Monoclinic Nb2IrS6 from first principles

The starting structure is a calculated one from the Alexandria database (agm005812259).

VASP relaxed the cell in r2SCAN+D3(BJ), with PBE PAW potentials (S, Nb_sv, Ir), a 450 eV cutoff, Gaussian smearing of 0.1 eV.

Computing times, on virtual CPUs of a shared Intel Xeon server
Method | k-points | One run
r2SCAN+D3(BJ) (VASP) | 10×10×10 | not given
r2SCAN+D3(BJ) (GPAW) | 10×10×10 | 36 min on 8 CPUs
rMS-RPBEl (VASP) | 10×10×10 | not given
One run is the wall time to compute the 9-atom cell from scratch, at fixed geometry with those k-points, plus any analysis of its bands, orbitals and charges, which differs between methods.

The formation energy's elemental references include the S8 molecule. The density of states is a broadened average over interpolated bands, and can be 20% or more from the value at the Fermi level itself. The k-mesh alone can make changes of about 3% in the density of states, so its trend here is hardly resolved.

The crystal is monoclinic, C2/m (No. 12), with a = 12.167 Å, b = 3.407 Å, c = 9.613 Å, β = 119.1°. Its sites are S 4i (0.0083, 0, 0.753), 4i (0.3228, 0, 0.413), 4i (0.6565, 0, 0.062); Nb 4i (0.6533, 0, 0.305); Ir 2a (0, 0, 0).

Formation energy (eV/atom): r2SCAN+D3(BJ) gives −1.004
Volume per atom (Å³): r2SCAN+D3(BJ) gives 19.35
Density of states at E_F (states/eV per atom): r2SCAN+D3(BJ) gives 0.16

It has no band gap in r2SCAN+D3(BJ), and the states at the Fermi level are mainly Nb d and S p.